Relaxed structures: AlB3N4

The amount of Hg in AlB3N4 was varied, by putting it in place of one B atom (site 2 of 2) in cells of 32 and 16 atoms. In each cell the atoms and the lattice relaxed.

Hg substituting for B (site 2 of 2) in AlB3N4 (P-4m2), 8.33% Hg, relaxed in r2SCAN (VASP):
{"group": "I-4m2", "cell": {"a": 5.493, "c": 15.958}, "sites": [["Al", "2c", 0, 0.5, 0.25], ["Al", "2d", 0, 0.5, 0.75], ["Al", "4e", 0, 0, 0.2432], ["B", "2b", 0, 0, 0.5], ["B", "4f", 0, 0.5, 0.0052], ["B", "16j", 0.2396, 0.2448, 0.3805], ["Hg", "2a", 0, 0, 0], ["N", "8i", 0, 0.2379, 0.3215], ["N", "8i", 0, 0.2458, 0.5569], ["N", "8i", 0, 0.2543, 0.8295], ["N", "8i", 0, 0.2995, 0.0737]]}

Hg substituting for B (site 2 of 2) in AlB3N4 (P-4m2), 8.33% Hg, relaxed in PBE (VASP):
{"group": "I-4m2", "cell": {"a": 5.512, "c": 16.048}, "sites": [["Al", "2c", 0, 0.5, 0.25], ["Al", "2d", 0, 0.5, 0.75], ["Al", "4e", 0, 0, 0.2431], ["B", "2b", 0, 0, 0.5], ["B", "4f", 0, 0.5, 0.0048], ["B", "16j", 0.2398, 0.2448, 0.3808], ["Hg", "2a", 0, 0, 0], ["N", "8i", 0, 0.2377, 0.3221], ["N", "8i", 0, 0.2458, 0.5568], ["N", "8i", 0, 0.2543, 0.8301], ["N", "8i", 0, 0.3, 0.0736]]}

Hg substituting for B (site 2 of 2) in AlB3N4 (P-4m2), 16.7% Hg, spin-polarized, relaxed in r2SCAN (VASP):
{"group": "I-42m", "cell": {"a": 3.979, "c": 16.333}, "sites": [["Al", "4e", 0, 0, 0.2543], ["B", "2b", 0, 0, 0.5], ["B", "8h", 0, 0.5, 0.1239], ["Hg", "2a", 0, 0, 0], ["N", "8i", 0.202, 0.202, 0.5729], ["N", "8i", 0.238, 0.238, 0.8223]]}

Hg substituting for B (site 2 of 2) in AlB3N4 (P-4m2), 16.7% Hg, spin-polarized, relaxed in PBE (VASP):
{"group": "I-42m", "cell": {"a": 3.993, "c": 16.427}, "sites": [["Al", "4e", 0, 0, 0.2545], ["B", "2b", 0, 0, 0.5], ["B", "8h", 0, 0.5, 0.1237], ["Hg", "2a", 0, 0, 0], ["N", "8i", 0.2016, 0.2016, 0.5728], ["N", "8i", 0.2377, 0.2377, 0.8229]]}
